Relaxed structures from a DFT study of Ir on Ga's site in GaAs (F-43m)

They can include metastable forms and reference structures, such as a clean host or a free molecule. Learned potentials proposed many of the starting structures, and made any amorphous part.

A periodic cell (As27Ga26Ir), relaxed in r2SCAN:
54
Lattice="-8.502 0 8.502 0 8.502 8.502 -8.502 8.502 0" pbc="T T T"
Ga -2.822 0.056 2.822
Ga -2.811 5.602 2.815
Ga -8.492 5.729 2.822
Ga -8.47 11.288 2.847
Ga -5.575 8.461 2.93
As -4.249 4.226 4.253
As -7.059 7.068 4.29
As -9.906 9.916 4.282
Ga -2.915 8.468 5.584
Ga -5.683 0.057 5.678
Ga -5.686 5.602 5.692
Ga -11.339 5.678 5.667
Ga -8.489 8.489 5.688
Ga -11.323 11.35 5.682
As -7.103 4.172 7.1
As -9.905 7.067 7.099
As -4.283 7.072 7.062
As -12.725 9.915 7.098
As -7.087 9.933 7.091
As -9.914 12.779 7.087
Ir -8.505 0.191 8.502
Ga -8.502 5.621 8.501
Ga -14.187 5.73 8.518
Ga -2.813 5.729 8.484
Ga -11.318 8.489 8.515
Ga -5.685 8.49 8.491
Ga -14.167 11.284 8.531
Ga -2.846 11.296 8.462
Ga -8.498 11.361 8.505
As -9.822 15.703 9.834
As -9.9 4.173 9.904
As -12.715 7.069 9.946
As -7.097 7.067 9.906
As -9.914 9.933 9.916
As -4.275 9.919 9.904
As -12.744 12.773 9.916
As -7.085 12.784 9.921
As -15.509 9.745 10.009
Ga -5.667 5.677 11.335
Ga -8.512 8.491 11.317
Ga -5.68 11.349 11.322
Ga -11.33 11.354 11.328
As -9.94 7.071 12.719
As -7.099 9.921 12.726
As -9.925 12.782 12.736
As -12.749 9.961 12.756
As -15.584 12.774 12.765
As -12.754 15.605 12.752
Ga -8.544 11.301 14.148
Ga -8.514 5.729 14.186
Ga -14.175 11.354 14.178
As -9.996 9.782 15.496
As -12.767 12.78 15.587
As -15.675 15.705 15.683

A periodic cell (As27Ga26Ir, atomic moments summing to 1.4 μB), relaxed in r2SCAN:
54
Lattice="-8.502 0 8.502 0 8.502 8.502 -8.502 8.502 0" pbc="T T T"
Ga -5.669 5.657 0.019
Ir -8.496 8.49 0.005
Ga -2.801 0.024 2.804
Ga -5.661 2.823 2.84
Ga -8.484 5.655 2.839
Ga -2.841 5.676 2.836
As -7.079 7.088 4.246
As -9.903 9.922 4.247
As -4.251 4.247 4.251
Ga -5.701 0.024 5.697
Ga -2.844 2.822 5.66
Ga -8.508 2.85 5.674
Ga -11.336 5.678 5.669
Ga -5.664 5.675 5.663
Ga -0.022 5.656 5.662
Ga -8.495 8.499 5.666
As -7.083 4.261 7.084
As -9.917 7.091 7.087
As -4.244 7.089 7.079
As -12.76 9.92 7.1
As -7.08 9.919 7.083
As -9.926 12.729 7.077
Ga -11.325 2.847 8.497
Ga -5.676 2.851 8.506
Ga -8.502 5.674 8.502
Ga -2.833 5.659 8.478
Ga -11.34 8.499 8.508
Ga -5.664 8.499 8.496
Ga -8.502 11.329 8.502
As -9.919 4.261 9.921
As -12.761 7.089 9.924
As -7.085 7.091 9.918
As -15.614 9.895 9.901
As -9.923 9.919 9.922
As -4.244 9.921 9.906
As -7.079 12.731 9.927
As -12.752 12.76 9.929
As -9.857 15.563 9.864
Ga -8.497 2.855 11.333
Ga -5.666 5.681 11.336
Ga -14.176 8.525 11.334
Ga -8.509 8.499 11.338
Ga -11.339 11.337 11.341
As -9.925 7.087 12.757
As -12.75 9.927 12.756
As -7.099 9.922 12.757
As -15.573 12.76 12.754
As -9.929 12.759 12.756
As -12.751 15.605 12.755
Ga -11.326 8.526 14.176
Ga -14.164 11.337 14.168
As -9.884 9.89 15.614
As -12.749 12.758 15.58
As -15.648 15.562 15.642

A periodic cell (As27Ga26Ir, charge +2), relaxed in r2SCAN:
54
Lattice="-8.502 0 8.502 0 8.502 8.502 -8.502 8.502 0" pbc="T T T"
Ga -5.65 5.647 0.041
Ga -2.853 2.839 0.058
Ga -5.678 2.849 2.827
Ga -0.071 2.844 2.836
Ga -2.857 5.666 2.839
Ga -5.669 8.476 2.833
Ga -2.876 0.054 2.857
Ga -8.467 5.647 2.855
As -4.26 4.244 4.243
As -7.092 7.089 4.256
As -9.927 9.907 4.265
Ga -5.647 0.054 5.628
Ga -5.665 5.667 5.645
Ga -0.06 5.65 5.631
Ga -8.45 2.838 5.652
Ga -2.845 2.846 5.655
Ga -11.331 5.659 5.676
Ga -8.511 8.493 5.677
Ga -2.852 8.476 5.652
Ga -5.69 11.319 5.672
As -7.092 4.267 7.074
As -9.924 7.077 7.081
As -4.276 7.09 7.074
As -12.738 9.908 7.077
As -7.099 9.911 7.081
As -9.923 12.737 7.082
Ga -5.667 2.844 8.427
Ga -2.871 5.65 8.44
Ga -8.51 5.675 8.494
Ga -11.329 8.493 8.493
Ga -5.695 8.494 8.492
Ga -8.512 11.321 8.493
Ir -8.506 16.922 8.499
As -15.66 9.867 9.845
As -9.929 4.268 9.913
As -12.746 7.088 9.913
As -7.097 7.078 9.908
As -9.925 9.911 9.905
As -4.285 9.908 9.913
As -12.767 12.729 9.923
As -7.101 12.738 9.905
As -9.925 15.597 9.906
Ga -5.692 5.661 11.312
Ga -8.513 8.495 11.31
Ga -11.331 11.319 11.317
As -9.93 7.09 12.731
As -12.762 9.94 12.745
As -7.094 9.907 12.722
As -15.584 12.73 12.74
As -12.762 15.546 12.746
As -9.939 12.728 12.755
As -12.752 12.727 15.568
As -15.6 15.597 15.584
As -9.859 9.858 15.651

A periodic cell (As27Ga26Ir, charge -2), relaxed in r2SCAN:
54
Lattice="-8.502 0 8.502 0 8.502 8.502 -8.502 8.502 0" pbc="T T T"
Ga -11.231 8.495 2.76
As -7.074 7.073 4.243
As -9.887 9.937 4.241
As -4.245 4.246 4.256
Ga -5.662 5.676 5.689
Ga -8.485 8.499 5.657
Ga -11.344 11.311 5.673
Ga -8.479 14.169 5.699
As -7.082 4.245 7.098
As -9.917 7.098 7.093
As -4.207 7.08 7.089
As -12.783 9.929 7.119
As -7.062 9.92 7.082
As -9.922 12.73 7.078
Ir -8.486 0.111 8.517
Ga -8.494 5.673 8.509
Ga -11.359 8.498 8.52
Ga -5.632 8.5 8.497
Ga -8.496 11.331 8.508
Ga -11.276 14.181 8.531
Ga -5.713 14.18 8.482
Ga -14.187 11.354 8.582
As -9.744 15.599 9.797
As -9.906 4.244 9.921
As -12.783 7.08 9.929
As -7.071 7.101 9.927
As -15.591 9.896 9.944
As -9.927 9.919 9.936
As -4.207 9.929 9.902
As -7.069 12.732 9.937
As -12.735 12.788 9.94
Ga -11.328 5.677 11.326
Ga -14.184 8.552 11.34
Ga -5.651 11.31 11.342
Ga -16.93 11.364 11.338
Ga -8.514 14.166 11.318
Ga -8.505 8.501 11.36
Ga -11.352 11.345 11.367
Ga -14.14 14.197 11.359
As -9.917 7.075 12.776
As -12.742 9.908 12.764
As -7.101 9.935 12.78
As -15.554 12.788 12.767
As -9.931 12.78 12.759
As -12.743 15.662 12.762
Ga -11.304 8.556 14.186
Ga -14.136 11.346 14.157
Ga -8.562 11.356 14.19
Ga -11.35 14.19 14.161
Ga -14.259 16.996 14.259
As -9.889 9.888 15.592
As -12.749 12.783 15.585
As -15.744 15.598 15.725
Ga -11.3 11.347 16.937

A periodic cell (As27Ga26Ir, charge -2, atomic moments summing to 1.4 μB), relaxed in r2SCAN:
54
Lattice="-8.502 0 8.502 0 8.502 8.502 -8.502 8.502 0" pbc="T T T"
Ga -5.634 8.504 2.869
As -4.249 4.239 4.252
As -7.075 7.068 4.259
As -9.918 9.916 4.259
Ga -5.687 5.635 5.691
Ga -8.496 8.492 5.667
Ga -11.32 11.343 5.686
As -7.092 4.18 7.092
As -9.912 7.064 7.093
As -4.252 7.068 7.079
As -12.749 9.916 7.088
As -7.083 9.925 7.087
As -9.913 12.789 7.089
Ir -8.509 0.198 8.497
Ga -8.502 5.614 8.501
Ga -11.338 8.492 8.507
Ga -5.665 8.492 8.497
Ga -8.5 11.362 8.504
Ga -14.172 11.288 8.562
Ga -11.29 14.229 8.551
As -9.827 15.707 9.84
As -9.909 4.18 9.914
As -12.747 7.068 9.928
As -7.092 7.065 9.912
As -9.918 9.925 9.92
As -4.252 9.916 9.918
As -12.744 12.768 9.915
As -7.088 12.793 9.919
As -15.539 9.833 9.973
Ga -11.314 5.635 11.315
Ga -8.507 8.492 11.337
Ga -16.944 11.287 11.34
Ga -11.346 11.348 11.347
Ga -5.683 11.343 11.317
Ga -14.164 14.157 11.342
Ga -8.552 14.229 11.299
Ga -11.312 16.982 11.315
As -9.924 7.067 12.75
As -7.084 9.917 12.747
As -9.917 12.769 12.741
As -12.751 9.923 12.754
As -15.588 12.767 12.764
As -12.754 15.588 12.753
Ga -11.367 8.504 14.137
Ga -14.158 11.348 14.162
Ga -8.563 11.293 14.16
Ga -16.953 14.229 14.213
Ga -11.344 14.155 14.163
Ga -14.194 16.983 14.192
As -9.973 9.856 15.525
As -12.763 12.769 15.592
As -15.67 15.708 15.677
Ga -11.338 11.293 16.942
Ga -14.211 14.229 16.956

A periodic cell (As27Ga26Ir, charge -4), relaxed in r2SCAN:
54
Lattice="-8.502 0 8.502 0 8.502 8.502 -8.502 8.502 0" pbc="T T T"
Ga -5.682 2.859 2.838
Ga -11.21 8.493 2.789
Ga -5.654 8.489 2.959
Ga -8.486 11.364 3.017
As -4.236 4.267 4.283
As -7.072 7.028 4.327
As -9.95 9.948 4.366
Ga -8.487 8.489 5.713
Ga -5.639 5.659 5.768
Ga -11.346 11.374 5.781
As -12.801 9.865 7.038
As -7.096 4.198 7.092
As -9.924 7.05 7.12
As -4.174 7.095 7.138
As -7.063 9.941 7.118
As -9.913 12.857 7.139
Ga -6.454 2.003 8.027
Ga -8.488 5.606 8.53
Ga -11.375 8.505 8.506
Ga -5.63 8.498 8.524
Ir -16.663 8.809 8.488
Ga -8.509 11.386 8.515
Ga -11.254 14.259 8.727
As -12.869 12.667 9.695
As -9.668 15.87 9.765
As -12.783 7.088 9.945
As -7.071 7.067 9.934
As -4.217 9.943 9.944
As -9.954 9.95 9.921
As -7.074 12.821 9.922
As -9.906 4.199 9.971
As -15.525 9.988 10.303
Ga -14.08 14.071 11.247
Ga -11.311 5.691 11.34
Ga -8.506 8.523 11.332
Ga -11.464 11.437 11.259
Ga -8.565 14.289 11.265
As -12.687 15.543 12.639
As -9.949 12.784 12.659
As -9.906 7.115 12.791
As -12.696 9.936 12.796
As -7.085 9.932 12.765
As -15.542 12.838 12.804
Ga -8.617 11.388 14.129
Ga -11.327 14.146 14.136
Ga -14.112 16.893 14.07
Ga -14.13 11.359 14.166
Ga -16.925 14.254 14.238
Ga -11.269 8.61 14.251
As -9.796 9.89 15.645
As -12.717 12.769 15.606
As -15.593 15.711 15.607
Ga -11.288 11.291 16.932
Ga -14.202 14.233 16.922

A periodic cell (As27Ga26Ir, charge -3, atomic moments summing to 0.7 μB), relaxed in r2SCAN:
54
Lattice="-8.502 0 8.502 0 8.502 8.502 -8.502 8.502 0" pbc="T T T"
Ga -5.661 2.857 2.822
Ga -8.546 5.787 2.772
Ga -11.229 8.488 2.801
Ga -5.605 8.441 3.004
Ga -8.474 11.331 2.994
As -4.234 4.257 4.282
As -7.069 7.021 4.342
As -9.947 9.933 4.359
Ga -8.487 8.489 5.72
Ga -5.633 5.647 5.768
Ga -11.348 11.369 5.772
As -12.812 9.867 7.045
As -7.117 4.215 7.079
As -9.932 7.062 7.121
As -4.18 7.088 7.134
As -7.063 9.936 7.12
As -9.917 12.841 7.141
Ga -6.452 2.054 8.029
Ir -8.219 0.389 8.524
Ga -8.493 5.627 8.528
Ga -11.377 8.511 8.514
Ga -5.633 8.493 8.52
Ga -8.507 11.376 8.515
Ga -11.269 14.247 8.71
As -12.88 12.672 9.693
As -9.695 15.836 9.779
As -7.071 7.071 9.934
As -4.206 9.931 9.931
As -9.954 9.953 9.92
As -7.074 12.812 9.923
As -9.883 4.196 9.973
As -12.755 7.072 9.963
As -15.419 9.966 10.316
Ga -11.463 11.441 11.242
Ga -14.088 14.076 11.25
Ga -8.509 8.524 11.324
Ga -11.297 5.666 11.355
As -9.96 12.804 12.643
As -7.082 9.942 12.739
As -12.714 15.549 12.657
As -9.9 7.107 12.784
As -12.691 9.946 12.794
As -15.549 12.826 12.811
Ga -8.603 11.409 14.084
Ga -11.331 14.163 14.139
Ga -14.131 16.923 14.072
Ga -11.299 8.569 14.216
Ga -14.137 11.353 14.178
Ga -16.938 14.257 14.254
As -9.819 9.89 15.555
As -12.717 12.767 15.612
As -15.61 15.757 15.642
Ga -14.197 14.241 16.949
Ga -11.263 11.293 16.956

A periodic cell (As27Ga26Ir, charge -1, atomic moments summing to 0.7 μB), relaxed in r2SCAN:
54
Lattice="-8.502 0 8.502 0 8.502 8.502 -8.502 8.502 0" pbc="T T T"
Ga -2.773 0.019 2.782
Ga -2.814 5.627 2.814
Ga -8.503 5.694 2.81
Ga -5.625 8.499 2.875
As -4.245 4.228 4.25
As -7.061 7.062 4.258
As -9.893 9.918 4.255
Ga -5.719 0.017 5.714
Ga -5.676 5.627 5.686
Ga -8.482 8.486 5.665
Ga -11.329 11.322 5.671
As -7.092 4.194 7.093
As -9.906 7.076 7.09
As -4.246 7.066 7.067
As -12.75 9.914 7.102
As -7.074 9.92 7.08
As -9.917 12.749 7.076
Ir -8.505 0.161 8.492
Ga -8.495 5.636 8.497
Ga -11.335 8.486 8.512
Ga -5.658 8.487 8.486
Ga -8.495 11.343 8.5
Ga -11.294 14.202 8.504
Ga -14.17 11.31 8.553
As -9.783 15.646 9.809
As -9.899 4.197 9.905
As -12.744 7.065 9.934
As -7.085 7.077 9.908
As -9.917 9.919 9.918
As -4.241 9.916 9.895
As -12.738 12.776 9.922
As -7.074 12.752 9.924
As -15.543 9.821 9.972
Ga -8.509 8.488 11.332
Ga -16.946 11.316 11.338
Ga -11.338 11.344 11.339
Ga -5.664 11.321 11.326
Ga -14.154 14.183 11.341
As -9.927 7.064 12.741
As -7.099 9.919 12.745
As -9.927 12.779 12.738
As -12.746 9.929 12.751
As -15.57 12.776 12.761
As -12.747 15.628 12.75
Ga -11.366 8.5 14.124
Ga -14.155 11.345 14.162
Ga -8.553 11.322 14.155
Ga -16.993 14.198 14.193
Ga -11.342 14.182 14.159
As -9.962 9.848 15.52
As -12.758 12.779 15.578
As -15.702 15.645 15.703
Ga -11.33 11.318 16.944
Ga -14.197 14.2 16.995

A periodic cell (As27Ga26Ir, charge +1, atomic moments summing to 0.7 μB), relaxed in r2SCAN:
54
Lattice="-8.502 0 8.502 0 8.502 8.502 -8.502 8.502 0" pbc="T T T"
Ga -5.668 5.677 0.025
Ga -2.857 0.048 2.836
Ga -0.03 2.814 2.833
Ga -2.839 5.642 2.823
Ga -8.483 5.676 2.839
Ga -5.637 8.472 2.867
As -4.259 4.24 4.244
As -7.084 7.078 4.264
As -9.924 9.908 4.266
Ga -5.669 0.048 5.646
Ga -0.04 5.681 5.649
Ga -2.88 8.481 5.622
Ga -2.841 2.845 5.661
Ga -5.681 5.642 5.663
Ga -8.507 8.489 5.676
Ga -5.682 11.328 5.669
As -7.103 4.223 7.082
As -9.923 7.069 7.083
As -4.279 7.082 7.066
As -12.739 9.908 7.081
As -7.098 9.917 7.081
As -9.924 12.753 7.079
Ir -8.509 0.017 8.497
Ga -5.672 2.813 8.469
Ga -8.511 5.652 8.493
Ga -2.851 5.682 8.458
Ga -11.33 8.489 8.498
Ga -5.693 8.49 8.489
Ga -8.51 11.336 8.495
Ga -2.851 11.318 8.508
As -9.921 4.223 9.904
As -12.74 7.078 9.922
As -7.1 7.07 9.905
As -15.591 9.811 9.919
As -9.924 9.918 9.907
As -4.281 9.911 9.904
As -12.76 12.742 9.916
As -7.096 12.754 9.911
As -9.884 15.627 9.88
Ga -5.685 5.66 11.319
Ga -8.516 8.49 11.312
Ga -11.337 11.328 11.322
Ga -5.68 11.345 11.325
As -9.939 7.082 12.726
As -12.763 9.938 12.744
As -7.102 9.912 12.723
As -15.589 12.743 12.748
As -9.934 12.747 12.742
As -12.762 15.566 12.745
Ga -8.502 11.319 14.151
Ga -11.338 14.161 14.17
As -9.93 9.825 15.573
As -12.764 12.746 15.575
As -15.628 15.628 15.622

A periodic cell (As64Ga63Ir), relaxed in r2SCAN:
128
Lattice="-11.336 0 11.336 0 11.336 11.336 -11.336 11.336 0" pbc="T T T"
Ga -2.806 0.037 2.809
Ga -2.814 5.62 2.816
Ga -8.505 5.675 2.831
Ga -5.646 8.476 2.838
Ga -11.317 8.566 2.811
Ga -11.306 14.112 2.829
Ga -8.398 11.318 2.942
As -4.247 4.237 4.249
As -7.08 7.074 4.257
As -9.891 9.914 4.282
As -12.743 12.751 4.272
Ga -2.835 8.477 5.649
Ga -5.669 0.022 5.667
Ga -5.667 5.653 5.669
Ga -14.167 8.51 5.666
Ga -8.498 8.475 5.693
Ga -11.322 11.328 5.683
Ga -5.668 11.323 5.668
Ga -14.166 14.172 5.678
Ga -8.492 14.177 5.683
Ga -11.333 17.008 5.675
As -7.088 4.237 7.089
As -9.921 7.059 7.103
As -4.253 7.075 7.082
As -12.747 9.912 7.093
As -7.087 9.911 7.09
As -15.578 12.748 7.096
As -9.914 12.759 7.093
As -12.748 15.591 7.092
Ga -2.937 11.326 8.397
Ga -8.531 0.037 8.528
Ga -8.521 5.62 8.521
Ga -2.829 5.675 8.507
Ga -17.008 8.51 8.506
Ga -11.335 8.488 8.511
Ga -5.686 8.478 8.501
Ga -14.161 11.329 8.512
Ga -8.503 11.332 8.504
Ga -16.997 14.171 8.507
Ga -11.33 14.177 8.51
As -9.938 4.187 9.936
As -12.749 7.067 9.924
As -7.102 7.061 9.92
As -15.581 9.912 9.927
As -9.921 9.914 9.921
As -4.274 9.92 9.893
As -18.405 12.75 9.93
As -12.75 12.757 9.923
As -7.092 12.759 9.915
As -15.582 15.59 9.924
As -9.917 15.607 9.919
As -12.753 18.44 9.917
Ir -11.344 0.199 11.331
Ga -11.337 5.635 11.336
Ga -14.162 8.488 11.338
Ga -8.511 8.489 11.335
Ga -2.8 8.572 11.315
Ga -11.336 11.334 11.337
Ga -5.68 11.33 11.324
Ga -2.829 14.119 11.301
Ga -14.163 14.176 11.342
Ga -8.508 14.177 11.332
Ga -16.998 17.008 11.338
Ga -11.334 17.026 11.339
Ga -19.868 8.569 11.357
Ga -16.992 11.328 11.35
Ga -19.852 14.108 11.367
As -12.735 4.187 12.736
As -9.924 7.067 12.749
As -7.092 9.913 12.745
As -4.265 12.751 12.742
As -7.089 15.592 12.75
As -15.566 18.46 12.74
As -12.642 21.377 12.658
As -15.569 7.06 12.753
As -18.394 9.915 12.782
As -12.751 9.914 12.752
As -21.18 12.588 12.838
As -15.581 12.759 12.758
As -9.922 12.758 12.75
As -18.424 15.574 12.761
As -12.755 15.607 12.755
As -9.916 18.442 12.759
Ga -11.338 8.489 14.162
Ga -5.667 8.51 14.165
Ga -14.169 11.332 14.169
Ga -8.511 11.33 14.16
Ga -16.991 14.176 14.18
Ga -11.341 14.178 14.164
Ga -5.674 14.172 14.164
Ga -19.835 17 14.173
Ga -14.166 17.034 14.166
As -12.751 7.061 15.571
As -15.583 9.911 15.585
As -9.926 9.913 15.579
As -18.371 12.776 15.638
As -12.758 12.759 15.579
As -7.095 12.75 15.576
As -21.247 15.576 15.587
As -15.582 15.616 15.581
As -9.924 15.593 15.582
As -18.423 18.432 15.585
As -12.743 18.458 15.568
As -15.572 21.267 15.57
Ga -8.507 8.51 17.006
Ga -11.348 11.331 16.99
Ga -14.18 14.178 16.989
Ga -8.507 14.173 16.996
Ga -17.005 17.019 17.003
Ga -11.342 17.012 16.996
As -12.779 9.919 18.395
As -15.638 12.777 18.37
As -9.93 12.753 18.403
As -18.427 15.616 18.428
As -12.764 15.584 18.416
As -15.588 18.433 18.422
As -21.267 18.458 18.441
As -18.438 21.268 18.437
Ga -11.371 14.124 19.835
Ga -17.018 14.177 19.829
Ga -19.842 17.034 19.843
Ga -14.175 17.002 19.833
Ga -11.355 8.571 19.868
As -12.834 12.617 21.163
As -15.589 15.58 21.246
As -18.441 18.459 21.268
As -21.357 21.379 21.362
Ga -17.011 17.011 22.668

A periodic cell (As64Ga63Ir, charge -1, atomic moments summing to 0.7 μB), relaxed in r2SCAN:
128
Lattice="-11.336 0 11.336 0 11.336 11.336 -11.336 11.336 0" pbc="T T T"
Ga -2.764 0.008 2.771
Ga -11.336 8.529 2.809
Ga -5.664 8.493 2.829
As -4.246 4.24 4.247
As -12.734 12.756 4.247
As -7.084 7.077 4.253
As -9.902 9.911 4.254
Ga -5.669 0.009 5.668
Ga -5.668 5.656 5.668
Ga -14.169 8.509 5.66
Ga -8.504 8.492 5.678
Ga -2.83 8.493 5.662
Ga -11.324 11.328 5.66
Ga -14.161 14.161 5.663
As -7.09 4.24 7.09
As -9.92 7.068 7.093
As -4.252 7.077 7.084
As -12.748 9.919 7.085
As -7.079 9.914 7.084
As -15.584 12.751 7.091
As -9.914 12.753 7.084
As -12.748 15.584 7.082
Ga -8.519 5.638 8.52
Ga -17.014 8.51 8.504
Ga -11.336 8.494 8.502
Ga -5.669 8.494 8.509
Ga -14.168 11.33 8.507
Ga -8.497 11.334 8.499
Ga -17.015 14.159 8.514
Ga -11.329 14.172 8.502
Ga -14.17 16.995 8.503
Ga -11.334 19.869 8.533
Ga -8.572 0.006 8.567
As -9.933 4.211 9.931
As -12.751 7.08 9.922
As -7.091 7.071 9.92
As -15.59 9.919 9.926
As -9.918 9.916 9.919
As -4.243 9.916 9.905
As -18.434 12.752 9.938
As -12.752 12.755 9.921
As -7.081 12.754 9.916
As -15.593 15.583 9.924
As -9.916 15.597 9.918
As -12.76 18.417 9.91
Ir -11.353 0.169 11.32
Ga -11.336 5.647 11.335
Ga -14.171 8.495 11.336
Ga -8.502 8.495 11.336
Ga -17.017 11.328 11.349
Ga -11.336 11.334 11.336
Ga -5.656 11.33 11.324
Ga -14.172 14.171 11.343
Ga -8.5 14.172 11.33
Ga -16.998 17.01 11.346
Ga -11.335 17.018 11.337
Ga -14.125 19.876 11.338
Ga -8.54 19.87 11.334
Ga -19.86 14.139 11.385
As -12.612 21.318 12.64
As -12.739 4.212 12.741
As -9.922 7.08 12.749
As -7.083 9.92 12.747
As -4.237 12.753 12.733
As -7.078 15.584 12.749
As -15.573 18.446 12.747
As -15.581 7.07 12.752
As -18.427 9.913 12.77
As -12.754 9.916 12.753
As -21.224 12.663 12.802
As -15.591 12.753 12.757
As -9.92 12.756 12.752
As -18.419 15.592 12.762
As -12.756 15.596 12.755
As -9.91 18.417 12.764
Ga -14.153 5.638 14.152
Ga -11.336 8.495 14.169
Ga -5.659 8.511 14.167
Ga -14.175 11.333 14.173
Ga -8.505 11.331 14.165
Ga -19.793 11.351 14.222
Ga -22.625 14.147 14.161
Ga -17.003 14.176 14.18
Ga -11.342 14.172 14.171
Ga -5.657 14.159 14.158
Ga -19.831 17.012 14.177
Ga -14.172 17.021 14.171
Ga -8.502 16.993 14.17
As -12.752 7.07 15.58
As -15.591 9.913 15.59
As -9.924 9.919 15.587
As -18.391 12.766 15.618
As -12.757 12.753 15.588
As -7.088 12.752 15.581
As -21.244 15.597 15.594
As -15.586 15.604 15.584
As -9.924 15.585 15.592
As -18.416 18.44 15.589
As -12.752 18.441 15.578
As -15.56 21.276 15.561
Ga -8.503 8.51 17.011
Ga -17.005 11.342 17.003
Ga -11.347 11.329 17.011
Ga -19.827 14.177 17.008
Ga -14.181 14.177 17
Ga -8.512 14.16 17.01
Ga -22.662 17.011 17.011
Ga -17.004 17.016 17.004
Ga -11.349 17.013 16.995
As -12.767 9.913 18.421
As -15.62 12.766 18.387
As -9.938 12.755 18.427
As -18.423 15.604 18.424
As -12.766 15.602 18.409
As -21.258 18.441 18.43
As -15.592 18.439 18.418
As -18.448 21.275 18.447
Ga -14.218 11.352 19.782
Ga -17.005 14.177 19.828
Ga -11.384 14.158 19.837
Ga -19.836 17.021 19.837
Ga -14.179 17.012 19.83
As -12.806 12.697 21.188
As -15.595 15.599 21.245
As -18.433 18.444 21.259
As -21.385 21.315 21.381
Ga -14.158 14.152 22.621
Ga -17.013 17.012 22.66

A periodic cell (As64Ga63Ir, charge +1, atomic moments summing to 0.7 μB), relaxed in r2SCAN:
128
Lattice="-11.336 0 11.336 0 11.336 11.336 -11.336 11.336 0" pbc="T T T"
Ga -5.67 5.672 0.009
Ga -8.501 8.527 0.03
Ga -2.835 0.047 2.834
Ga -5.675 2.845 2.836
Ga -8.5 5.673 2.837
Ga -2.832 5.657 2.831
Ga -11.308 8.525 2.839
Ga -5.655 8.491 2.842
Ga -11.35 14.153 2.834
Ga -8.456 11.319 2.881
As -4.251 4.25 4.25
As -7.082 7.083 4.254
As -9.905 9.922 4.273
As -12.748 12.753 4.271
Ga -5.669 0.027 5.667
Ga -8.5 2.845 5.66
Ga -2.838 2.846 5.675
Ga -11.328 5.672 5.665
Ga -5.668 5.666 5.668
Ga -0.012 5.672 5.668
Ga -14.165 8.508 5.673
Ga -8.494 8.49 5.681
Ga -2.841 8.492 5.656
Ga -11.329 11.333 5.687
Ga -5.669 11.329 5.667
Ga -8.5 14.171 5.675
As -7.086 4.249 7.085
As -9.92 7.081 7.093
As -4.253 7.084 7.082
As -12.751 9.918 7.093
As -7.087 9.92 7.088
As -15.581 12.754 7.091
As -9.915 12.76 7.091
As -12.752 15.59 7.09
Ga -8.504 0.046 8.499
Ga -5.661 2.845 8.497
Ga -14.17 5.67 8.502
Ga -8.505 5.657 8.503
Ga -2.837 5.675 8.498
Ga -16.998 8.509 8.507
Ga -11.334 8.5 8.508
Ga -5.679 8.492 8.494
Ga -0.03 8.531 8.502
Ga -14.164 11.337 8.508
Ga -8.506 11.334 8.505
Ga -2.88 11.326 8.454
Ga -11.335 14.174 8.506
Ga -5.677 14.172 8.498
As -9.93 4.235 9.924
As -12.754 7.082 9.918
As -7.095 7.082 9.918
As -15.579 9.918 9.922
As -9.921 9.921 9.92
As -4.27 9.928 9.905
As -18.403 12.752 9.924
As -12.751 12.758 9.92
As -7.092 12.761 9.914
As -15.581 15.59 9.919
As -9.918 15.596 9.917
As -12.751 18.427 9.919
Ir -11.34 0.048 11.333
Ga -8.505 2.814 11.32
Ga -11.337 5.668 11.334
Ga -5.668 5.671 11.322
Ga -14.163 8.5 11.338
Ga -8.51 8.501 11.333
Ga -2.83 8.532 11.303
Ga -16.986 11.333 11.343
Ga -11.337 11.339 11.335
Ga -5.688 11.336 11.328
Ga -14.166 14.173 11.336
Ga -8.507 14.174 11.335
Ga -2.838 14.157 11.341
Ga -11.335 17.007 11.337
As -12.746 4.235 12.743
As -7.094 9.919 12.749
As -9.922 12.759 12.75
As -4.269 12.754 12.744
As -12.693 21.32 12.707
As -15.578 7.081 12.752
As -9.921 7.083 12.75
As -18.4 9.923 12.767
As -12.751 9.921 12.75
As -21.252 12.653 12.76
As -15.581 12.76 12.757
As -18.427 15.578 12.756
As -12.755 15.596 12.754
As -7.09 15.591 12.752
As -15.578 18.44 12.75
As -9.919 18.427 12.754
Ga -8.506 5.67 14.166
Ga -11.339 8.501 14.162
Ga -5.676 8.51 14.163
Ga -14.167 11.334 14.166
Ga -8.51 11.338 14.162
Ga -16.997 14.171 14.172
Ga -11.337 14.174 14.165
Ga -14.166 17.013 14.166
As -12.753 7.081 15.577
As -15.584 9.92 15.584
As -9.923 9.919 15.577
As -18.403 12.767 15.605
As -12.758 12.762 15.579
As -7.092 12.755 15.579
As -21.25 15.58 15.582
As -15.588 15.602 15.585
As -9.92 15.591 15.581
As -18.424 18.426 15.583
As -12.753 18.437 15.58
As -15.581 21.256 15.579
Ga -8.509 8.51 16.995
Ga -11.344 11.336 16.983
Ga -14.174 14.173 16.995
Ga -17.006 17.015 17.002
As -12.766 9.927 18.401
As -15.608 12.768 18.4
As -9.928 12.755 18.402
As -18.422 15.601 18.42
As -12.76 15.585 18.419
As -21.257 18.439 18.429
As -15.587 18.426 18.421
As -18.429 21.256 18.427
Ga -11.332 14.159 19.83
Ga -19.841 17.014 19.841
As -12.759 12.671 21.244
As -15.587 15.583 21.248
As -18.429 18.438 21.256
As -21.304 21.321 21.313
